Ag2CrSnO5 (P1)

The starting structure is that of Na2TiSiO5 (P4/nmm), with Ti replaced by Cr, Na replaced by Ag, and Si replaced by Sn.

VASP relaxed the atoms and the lattice in PBE+U, with PBE PAW potentials (O, Cr_pv, Ag, Sn_d), a 520 eV cutoff, Gaussian smearing of 0.05 eV, U = 3.7 eV on Cr d and 3×3×4 k-points along the computed cell's own vectors. r2SCAN was run once at that geometry, with no U, from the same starting spins. Its potential for Cr has the 3p shell in the core. The spins are collinear and spin–orbit coupling is left out, so no moment has an orbital part. An atom's moment is the part within a sphere round it, so the atoms' moments needn't add up to the cell's. In a test, such moments on V to Ni lay typically 0.2 to 0.4 μB from measured ordered moments. In a test, a search of spin orders like the one below ended with antiparallel spins for three in four known antiferromagnets, and with parallel ones for seven in eight ferromagnets.

Computing times, on virtual CPUs of a shared Intel Xeon server
Method | k-points | Work | Runs | Total CPU time
PBE+U (VASP) | 3×3×4 | 1 cell of 18 atoms, relaxed | 29 | 11 h
r2SCAN (VASP) | 3×3×4 | 1 cell of 18 atoms, fixed geometry | 1 | 53 min
A total includes any relaxation, mostly from another method's geometry, and further runs for band edges, spin states, other properties or references, whose cells and meshes can differ.

The PBE+U formation energy is against the pure elements, each relaxed by the same method but with no U on Cr. It includes the fitted corrections of Wang et al. (2021) that the Materials Project uses: −0.687 eV for each O and −1.999 eV for each Cr. In a test on known compounds, such values lay typically 0.05 eV per atom from measured enthalpies, and over 0.18 in one case of ten. It doesn't show whether the crystal is stable against other compounds.

The crystal is triclinic (P1). Its 18-atom cell in POSCAR format:
Ag2CrSnO5
1.0
7.0162 -0.105 0.094
-0.105 6.7305 0.1577
0.0756 0.1269 5.6943
O Cr Ag Sn
10 2 4 2
Direct
0.5074 0.0063 0.8091
0.0001 0.4773 0.1837
0.5368 0.2529 0.2252
0.4301 0.7189 0.2021
0.7622 0.9359 0.1873
0.2185 0.0423 0.1854
0.2772 0.4541 0.7979
0.0505 0.7668 0.778
0.7313 0.5411 0.8146
0.9583 0.2284 0.7775
0.4888 0.9897 0.1095
0.0056 0.4939 0.8857
0.2064 0.3078 0.4444
0.3409 0.8079 0.5673
0.7403 0.2351 0.5081
0.7555 0.7365 0.4981
0.9968 0.9875 0.9905
0.495 0.4895 0.0077

Spin moments in μB, in the same order of atoms:
PBE+U: −0.15 −0.16 −0.02 −0.03 −0.01 −0.01 −0.02 −0.03 −0.01 −0.02 2.18 2.15 −0.01 −0.02 −0.02 0.00 0.03 0.03
r2SCAN: −0.11 −0.13 −0.01 −0.01 0.00 0.00 0.00 −0.02 0.00 −0.01 2.05 2.02 0.00 −0.01 −0.01 0.00 0.04 0.04

Property | Method and value
Net spin moment of the 18-atom cell | PBE+U gives 4.00 μB, r2SCAN gives 4.00 μB
Formation energy | PBE+U gives −1.289 eV/atom
Volume | PBE+U gives 14.92 Å³ per atom

In PBE+U the state given has parallel spins, and a gap at the computed k-points. Its spins started with sizes of 4 μB on Cr. The crystal was first relaxed from a start with parallel spins, and one other pattern of signs was then tried at that geometry. The first state was taken further. The other had antiparallel spins that cancel, and lay 30 meV per atom of Cr above it. An order that wasn't tried may lie lower. While the symmetry was kept, the lowest of these states had partly filled d levels and no gap. So it was relaxed again with no symmetry, which lets the d orbitals fill otherwise. That lowered it by 23 meV per atom, and gave the structure and values here. The orders weren't compared again. Any distortions of under 0.02 Å were then averaged out. The crystal started in the space group P4/nmm and ended in P1. That change may belong to this one state at 0 K, and need not be seen in a sample.